Relaxed structures: GaAlO3

Superlattices of GaAlO3 and InAlO3 were built with (100) interfaces. Each has n planes of Ga and then n of In, and n was varied. Indices refer to the conventional cell of the ordered crystal (Cm). Each stands free: its atoms and lattice relaxed, so the two kinds of layer share one in-plane lattice. The two pure crystals are given unstrained, in the same structure.

InGaAl2O6 (Cm), 1 + 1 superlattice, relaxed in PBEsol (Quantum ESPRESSO):
{"group": "Cm", "cell": {"a": 12.3, "b": 3.065, "c": 5.892, "beta": 103.34}, "sites": [["Al", "2a", 0.1525, 0.5, 0.3105], ["Al", "2a", 0.4135, 0.5, 0.2085], ["Ga", "2a", 0.103, 0, 0.8054], ["In", "2a", 0.3453, 0, 0.6792], ["O", "2a", 0.0191, 0.5, 0.7515], ["O", "2a", 0.1554, 0, 0.1223], ["O", "2a", 0.1651, 0, 0.5428], ["O", "2a", 0.3206, 0.5, 0.4052], ["O", "2a", 0.3334, 0.5, 0.9183], ["O", "2a", 0.4921, 0, 0.2564]]}
